Relaxed structures: Sc10In3Te3

One point defect at a time was put into Sc10In3Te3: Sc vacancy (next to 3 In, 10 Sc and 2 Te); Sc vacancy (next to 3 In, 2 Sc and 3 Te); Sc-on-In antisite. The perfect cell has 32 atoms. Its lattice was held, and the atoms relaxed.

Sc10In3Te3 (P-62m), relaxed in r2SCAN:
{"group": "P-62m", "cell": {"a": 8.441, "c": 6.007}, "sites": [["In", "3f", 0, 0.6095, 0], ["Sc", "3f", 0, 0.2378, 0], ["Sc", "3g", 0, 0.7586, 0.5], ["Sc", "4h", "1/3", "2/3", 0.2481], ["Te", "3g", 0, 0.389, 0.5]]}

Sc10In3Te3 (P-62m), relaxed in PBEsol:
{"group": "P-62m", "cell": {"a": 8.364, "c": 5.907}, "sites": [["In", "3f", 0, 0.3918, 0], ["Sc", "3f", 0, 0.7632, 0], ["Sc", "3g", 0, 0.2407, 0.5], ["Sc", "4h", "1/3", "2/3", 0.2493], ["Te", "3g", 0, 0.61, 0.5]]}

Sc10In3Te3 (P-62m), relaxed in r2SCAN+rVV10:
{"group": "P-62m", "cell": {"a": 8.413, "c": 5.977}, "sites": [["In", "3f", 0, 0.6091, 0], ["Sc", "3f", 0, 0.2377, 0], ["Sc", "3g", 0, 0.7588, 0.5], ["Sc", "4h", "1/3", "2/3", 0.2483], ["Te", "3g", 0, 0.3895, 0.5]]}

A neutral Sc vacancy (next to 3 In, 10 Sc and 2 Te) in Sc10In3Te3 (P-62m), 32-atom cell, relaxed in r2SCAN (doubtful: the result may have an error that comes from the set-up or the analysis):
{"group": "Amm2", "cell": {"a": 12.014, "b": 14.62, "c": 8.441}, "sites": [["In", "2a", 0, 0, 0.6116], ["In", "2b", 0.5, 0, 0.61], ["In", "4d", 0, 0.1805, 0.198], ["In", "4e", 0.5, 0.1952, 0.1942], ["Sc", "2b", 0.5, 0, 0.2416], ["Sc", "4c", 0.2485, 0, 0.7558], ["Sc", "4d", 0, 0.123, 0.8766], ["Sc", "4e", 0.5, 0.1184, 0.8803], ["Sc", "8f", 0.1234, 0.1716, 0.5028], ["Sc", "8f", 0.2503, 0.1194, 0.1202], ["Sc", "8f", 0.3762, 0.1668, 0.4992], ["Te", "4c", 0.251, 0, 0.392], ["Te", "8f", 0.2513, 0.1944, 0.8044]]}

A neutral Sc vacancy (next to 3 In, 10 Sc and 2 Te) in Sc10In3Te3 (P-62m), 32-atom cell, relaxed in PBEsol (doubtful: the result may have an error that comes from the set-up or the analysis):
{"group": "Amm2", "cell": {"a": 11.814, "b": 14.487, "c": 8.364}, "sites": [["In", "2a", 0, 0, 0.6086], ["In", "2b", 0.5, 0, 0.6085], ["In", "4d", 0, 0.1789, 0.1987], ["In", "4e", 0.5, 0.1959, 0.1947], ["Sc", "2b", 0.5, 0, 0.2407], ["Sc", "4c", 0.2492, 0, 0.7546], ["Sc", "4d", 0, 0.1237, 0.8748], ["Sc", "4e", 0.5, 0.118, 0.8807], ["Sc", "8f", 0.1241, 0.1724, 0.5038], ["Sc", "8f", 0.2511, 0.1194, 0.1206], ["Sc", "8f", 0.3754, 0.1664, 0.4992], ["Te", "4c", 0.249, 0, 0.3928], ["Te", "8f", 0.2518, 0.1947, 0.8047]]}

A neutral Sc vacancy (next to 3 In, 10 Sc and 2 Te) in Sc10In3Te3 (P-62m), 32-atom cell, relaxed in r2SCAN+rVV10 (doubtful: the result may have an error that comes from the set-up or the analysis):
{"group": "Amm2", "cell": {"a": 11.954, "b": 14.572, "c": 8.413}, "sites": [["In", "2a", 0, 0, 0.6104], ["In", "2b", 0.5, 0, 0.6097], ["In", "4d", 0, 0.1801, 0.1982], ["In", "4e", 0.5, 0.1954, 0.1943], ["Sc", "2b", 0.5, 0, 0.2414], ["Sc", "4c", 0.2487, 0, 0.7558], ["Sc", "4d", 0, 0.1227, 0.8765], ["Sc", "4e", 0.5, 0.1184, 0.8804], ["Sc", "8f", 0.1235, 0.1716, 0.5029], ["Sc", "8f", 0.2503, 0.1193, 0.1203], ["Sc", "8f", 0.376, 0.1667, 0.4992], ["Te", "4c", 0.2505, 0, 0.3923], ["Te", "8f", 0.2513, 0.1946, 0.8043]]}

A neutral Sc vacancy (next to 3 In, 2 Sc and 3 Te) in Sc10In3Te3 (P-62m), 32-atom cell, relaxed in r2SCAN:
{"group": "P3", "cell": {"a": 8.441, "c": 12.014}, "sites": [["In", "3d", 0.3339, 0.2747, 0.0025], ["In", "3d", 0.336, 0.2768, 0.4989], ["Sc", "1a", 0, 0, 0.1224], ["Sc", "1a", 0, 0, 0.3759], ["Sc", "1a", 0, 0, 0.6229], ["Sc", "1a", 0, 0, 0.8756], ["Sc", "1c", "2/3", "1/3", 0.3665], ["Sc", "1c", "2/3", "1/3", 0.6236], ["Sc", "1c", "2/3", "1/3", 0.888], ["Sc", "3d", 0.0932, 0.6672, 0.7515], ["Sc", "3d", 0.095, 0.4274, 0.4989], ["Sc", "3d", 0.0963, 0.6696, 0.2495], ["Sc", "3d", 0.0995, 0.4295, 0.0003], ["Te", "3d", 0.335, 0.06, 0.2477], ["Te", "3d", 0.335, 0.0586, 0.7509]]}

A neutral Sc vacancy (next to 3 In, 2 Sc and 3 Te) in Sc10In3Te3 (P-62m), 32-atom cell, relaxed in PBEsol:
{"group": "P3", "cell": {"a": 8.364, "c": 11.814}, "sites": [["In", "3d", 0.3352, 0.2738, 0.0035], ["In", "3d", 0.3364, 0.2754, 0.4988], ["Sc", "1a", 0, 0, 0.1237], ["Sc", "1a", 0, 0, 0.3749], ["Sc", "1a", 0, 0, 0.6236], ["Sc", "1a", 0, 0, 0.8758], ["Sc", "1c", "2/3", "1/3", 0.3651], ["Sc", "1c", "2/3", "1/3", 0.6245], ["Sc", "1c", "2/3", "1/3", 0.8863], ["Sc", "3d", 0.0932, 0.6666, 0.7515], ["Sc", "3d", 0.096, 0.4283, 0.4991], ["Sc", "3d", 0.0972, 0.67, 0.2499], ["Sc", "3d", 0.1016, 0.4314, 0.9999], ["Te", "3d", 0.3344, 0.0591, 0.7513], ["Te", "3d", 0.3359, 0.0614, 0.2465]]}

A neutral Sc vacancy (next to 3 In, 2 Sc and 3 Te) in Sc10In3Te3 (P-62m), 32-atom cell, relaxed in r2SCAN+rVV10:
{"group": "P3", "cell": {"a": 8.413, "c": 11.954}, "sites": [["In", "3d", 0.001, 0.6079, 0.0028], ["In", "3d", 0.0027, 0.6097, 0.4989], ["Sc", "1b", "1/3", "2/3", 0.3662], ["Sc", "1b", "1/3", "2/3", 0.6238], ["Sc", "1b", "1/3", "2/3", 0.8879], ["Sc", "1c", "2/3", "1/3", 0.1227], ["Sc", "1c", "2/3", "1/3", 0.3756], ["Sc", "1c", "2/3", "1/3", 0.623], ["Sc", "1c", "2/3", "1/3", 0.8757], ["Sc", "3d", 0.2369, 0.0033, 0.0003], ["Sc", "3d", 0.239, 0.0009, 0.499], ["Sc", "3d", 0.24, 0.237, 0.2496], ["Sc", "3d", 0.2406, 0.2402, 0.7514], ["Te", "3d", 0.0016, 0.3921, 0.751], ["Te", "3d", 0.0021, 0.3938, 0.2472]]}

A neutral Sc-on-In antisite in Sc10In3Te3 (P-62m), 32-atom cell, relaxed in r2SCAN:
{"group": "Amm2", "cell": {"a": 12.014, "b": 14.62, "c": 8.441}, "sites": [["In", "2b", 0.5, 0, 0.6112], ["In", "4d", 0, 0.1909, 0.1996], ["In", "4e", 0.5, 0.1955, 0.197], ["Sc", "2a", 0, 0, 0.1893], ["Sc", "2a", 0, 0, 0.5714], ["Sc", "2b", 0.5, 0, 0.2418], ["Sc", "4c", 0.2418, 0, 0.7654], ["Sc", "4d", 0, 0.1171, 0.8621], ["Sc", "4e", 0.5, 0.1187, 0.883], ["Sc", "8f", 0.1262, 0.1771, 0.507], ["Sc", "8f", 0.2513, 0.1197, 0.1257], ["Sc", "8f", 0.3768, 0.164, 0.5003], ["Te", "4c", 0.2321, 0, 0.4014], ["Te", "8f", 0.2567, 0.1946, 0.8093]]}

A neutral Sc-on-In antisite in Sc10In3Te3 (P-62m), 32-atom cell, relaxed in PBEsol:
{"group": "Amm2", "cell": {"a": 11.814, "b": 14.487, "c": 8.364}, "sites": [["In", "2b", 0.5, 0, 0.6103], ["In", "4d", 0, 0.1918, 0.2004], ["In", "4e", 0.5, 0.1963, 0.1974], ["Sc", "2a", 0, 0, 0.1913], ["Sc", "2a", 0, 0, 0.5708], ["Sc", "2b", 0.5, 0, 0.2413], ["Sc", "4c", 0.244, 0, 0.7647], ["Sc", "4d", 0, 0.117, 0.8643], ["Sc", "4e", 0.5, 0.1182, 0.8835], ["Sc", "8f", 0.1268, 0.1756, 0.5076], ["Sc", "8f", 0.2511, 0.1197, 0.1245], ["Sc", "8f", 0.376, 0.1639, 0.5004], ["Te", "4c", 0.2336, 0, 0.4003], ["Te", "8f", 0.2561, 0.1953, 0.8087]]}

A neutral Sc-on-In antisite in Sc10In3Te3 (P-62m), 32-atom cell, relaxed in r2SCAN+rVV10:
{"group": "Amm2", "cell": {"a": 11.954, "b": 14.572, "c": 8.413}, "sites": [["In", "2b", 0.5, 0, 0.611], ["In", "4d", 0, 0.1911, 0.1996], ["In", "4e", 0.5, 0.1957, 0.1971], ["Sc", "2a", 0, 0, 0.1905], ["Sc", "2a", 0, 0, 0.5717], ["Sc", "2b", 0.5, 0, 0.2417], ["Sc", "4c", 0.2425, 0, 0.7654], ["Sc", "4d", 0, 0.1172, 0.8628], ["Sc", "4e", 0.5, 0.1186, 0.8832], ["Sc", "8f", 0.1263, 0.1768, 0.5069], ["Sc", "8f", 0.2514, 0.1198, 0.1254], ["Sc", "8f", 0.3766, 0.1639, 0.5003], ["Te", "4c", 0.2324, 0, 0.4012], ["Te", "8f", 0.2565, 0.1948, 0.809]]}
